Relaxed structures: SrS

One point defect at a time was put into SrS: Sr vacancy; Sr interstitial; H interstitial. The perfect cell has 32 atoms. Its lattice was held, and the atoms relaxed.

A neutral Sr vacancy in SrS (Fm-3m), 32-atom cell, spin-polarized, relaxed in r2SCAN:
{"group": "Im-3m", "cell": {"a": 12.086}, "sites": [["S", "8c", 0.25, 0.25, 0.25], ["S", "12d", 0, 0.25, 0.5], ["S", "12e", 0, 0, 0.2589], ["Sr", "6b", 0, 0, 0.5], ["Sr", "24h", 0, 0.248, 0.248]]}

A neutral Sr vacancy in SrS (Fm-3m), 32-atom cell, spin-polarized, relaxed in PBEsol:
{"group": "Im-3m", "cell": {"a": 11.939}, "sites": [["S", "8c", 0.25, 0.25, 0.25], ["S", "12d", 0, 0.25, 0.5], ["S", "12e", 0, 0, 0.259], ["Sr", "6b", 0, 0, 0.5], ["Sr", "24h", 0, 0.2477, 0.2477]]}

A neutral Sr vacancy in SrS (Fm-3m), 32-atom cell, spin-polarized, relaxed in r2SCAN+D3(BJ)-ATM:
{"group": "Im-3m", "cell": {"a": 12.031}, "sites": [["S", "8c", 0.25, 0.25, 0.25], ["S", "12d", 0, 0.25, 0.5], ["S", "12e", 0, 0, 0.2582], ["Sr", "6b", 0, 0, 0.5], ["Sr", "24h", 0, 0.2479, 0.2479]]}

A neutral Sr interstitial in SrS (Fm-3m), 32-atom cell, relaxed in r2SCAN:
{"group": "I-43m", "cell": {"a": 12.086}, "sites": [["S", "8c", 0.1288, 0.1288, 0.1288], ["S", "24g", 0.12, 0.3727, 0.3727], ["Sr", "2a", 0, 0, 0], ["Sr", "8c", 0.1457, 0.1457, 0.8543], ["Sr", "24g", 0.1219, 0.1219, 0.3755]]}

A neutral Sr interstitial in SrS (Fm-3m), 32-atom cell, relaxed in PBEsol:
{"group": "I-43m", "cell": {"a": 11.939}, "sites": [["S", "8c", 0.129, 0.129, 0.129], ["S", "24g", 0.1197, 0.3725, 0.3725], ["Sr", "2a", 0, 0, 0], ["Sr", "8c", 0.1456, 0.1456, 0.8544], ["Sr", "24g", 0.1218, 0.1218, 0.3753]]}

A neutral Sr interstitial in SrS (Fm-3m), 32-atom cell, relaxed in r2SCAN+D3(BJ)-ATM:
{"group": "I-43m", "cell": {"a": 12.031}, "sites": [["S", "8c", 0.129, 0.129, 0.129], ["S", "24g", 0.12, 0.3727, 0.3727], ["Sr", "2a", 0, 0, 0], ["Sr", "8c", 0.1453, 0.1453, 0.8547], ["Sr", "24g", 0.1219, 0.1219, 0.3755]]}

A neutral H interstitial in SrS (Fm-3m), 32-atom cell, spin-polarized, relaxed in r2SCAN:
{"group": "I-43m", "cell": {"a": 12.086}, "sites": [["H", "2a", 0, 0, 0], ["S", "8c", 0.1278, 0.1278, 0.1278], ["S", "24g", 0.1245, 0.1245, 0.6257], ["Sr", "8c", 0.1236, 0.1236, 0.8764], ["Sr", "24g", 0.1238, 0.3745, 0.6255]]}

A neutral H interstitial in SrS (Fm-3m), 32-atom cell, spin-polarized, relaxed in PBEsol:
{"group": "I-43m", "cell": {"a": 11.939}, "sites": [["H", "2a", 0, 0, 0], ["S", "8c", 0.1276, 0.1276, 0.1276], ["S", "24g", 0.1245, 0.1245, 0.6258], ["Sr", "8c", 0.1233, 0.1233, 0.8767], ["Sr", "24g", 0.1237, 0.3745, 0.6255]]}

A neutral H interstitial in SrS (Fm-3m), 32-atom cell, spin-polarized, relaxed in r2SCAN+D3(BJ)-ATM:
{"group": "I-43m", "cell": {"a": 12.031}, "sites": [["H", "2a", 0, 0, 0], ["S", "8c", 0.1278, 0.1278, 0.1278], ["S", "24g", 0.1245, 0.1245, 0.6258], ["Sr", "8c", 0.1236, 0.1236, 0.8764], ["Sr", "24g", 0.1238, 0.3745, 0.6255]]}
